Monoclinic MgPb3S2Se2 from first principles

This crystal was built from MgCd3S2Se2 (Cm; itself made from CdS by substitution) by replacing Cd by Pb.

Method
The geometry is from PBEsol (VASP, 450 eV cutoff) under symmetry constraints. Single-point runs followed with the hybrid HSE06@PBE (GPAW). Values from the machine-learned potential PET-OMAD-S follow a separate relaxation.

Computing times, on virtual CPUs of a shared server
Method | k-points | One run
PBEsol (VASP) | 7×7×4 | not given
mBJ (VASP) | 7×7×4 | not given
HSE06@PBE (GPAW) | 4×4×2 | 12 min on 2 CPUs
PET-OMAD-S | n/a | under 1 s on 1 CPU
One run is the wall time to compute the 8-atom cell from scratch, at fixed geometry with those k-points, plus any analysis of its bands, orbitals and charges, which differs between methods.

An atom moved by 0.8 Å as the cell relaxed, so its bonds may not be those that it was built with. The cell's proportions changed by 98% as it relaxed. Spin-orbit coupling is left out of the properties listed below, though the crystal holds Pb. The formation energy's elemental references include the S8 molecule.

Structure
The crystal is monoclinic (Cm). Its primitive cell in POSCAR format:
MgPb3S2Se2
1.0
8.7614 -2.0588 -1.9712
8.7614 2.0588 -1.9712
-3.4831 0 6.3322
Mg S Se Pb
1 2 2 3
Direct
0.29 0.29 0.8567
0.3999 0.3999 0.7366
0.8915 0.8915 0.1685
0.669 0.669 0.5116
0.1611 0.1611 0.9518
0.0288 0.0288 0.0951
0.785 0.785 0.3527
0.5247 0.5247 0.5771

Stability
At 0 K, PET-OMAD-S finds no imaginary vibration in a supercell of 16 atoms.

Properties
Property | Method and value
Band gap (eV) | PBEsol gives 0.50, HSE06@PBE gives 1.00
Formation energy (eV/atom) | PBEsol gives −0.716, PET-OMAD-S gives −0.718
Volume per atom (Å³) | PBEsol gives 25.02, PET-OMAD-S gives 24.97
Bulk modulus (GPa) | PET-OMAD-S gives 52
Harmonic-mean electron mass (m_e) | PBEsol gives 0.218
Harmonic-mean hole mass (m_e) | PBEsol gives 0.19

In PBEsol the gap is indirect; the valence edge is mainly S p, Se p and Pb s. mBJ in the program VASP disagrees on the band gap, giving 1.26 eV.